Computed properties of PtNi3Al6 (P3m1)

This crystal was modelled from PtCu3Al6 (P3m1; itself made from Cu2Al3 by substitution) by replacing Cu by Ni.

Structure relaxed by r2SCAN in the program VASP. Relaxed separately: the machine-learned potential PET-OMat-S.

Computing times, on virtual CPUs of a shared Intel Xeon server
Method | k-points | One run
r2SCAN (VASP) | 9×9×3 | 3.9 min on 2 CPUs
PET-OMat-S | n/a | under 1 s on 1 CPU
One run is the wall time to compute the 10-atom cell from scratch, at fixed geometry with those k-points, plus any analysis of its bands, orbitals and charges, which differs between methods.

The properties listed below are for a state with no moment on Ni. The density of states is a broadened average over interpolated bands, and can be 20% or more from the value at the Fermi level itself.

The crystal is trigonal (P3m1). Its primitive cell in fractional coordinates:
a, b, c = 4.056, 4.056, 9.925 Å; α, β, γ = 90°, 90°, 120°
Al 0.6667 0.3333 0.014
Al 0.3333 0.6667 0.8159
Al 0 0 0.6667
Al 0.6667 0.3333 0.4978
Al 0.3333 0.6667 0.3257
Al 0 0 0.1826
Ni 0.3333 0.6667 0.5691
Ni 0.3333 0.6667 0.0808
Ni 0 0 0.4257
Pt 0 0 0.9216

Formation energy (eV/atom): r2SCAN gives −0.752, PET-OMat-S gives −0.699
Volume per atom (Å³): r2SCAN gives 14.14, PET-OMat-S gives 14.47
Bulk modulus (GPa): PET-OMat-S gives 135
Density of states at E_F (states/eV per atom): r2SCAN gives 0.22

It has no band gap in r2SCAN. The force field EAM disagrees on the bulk modulus, giving 82 GPa.

At 0 K, PET-OMat-S finds no imaginary vibration in a supercell of 40 atoms.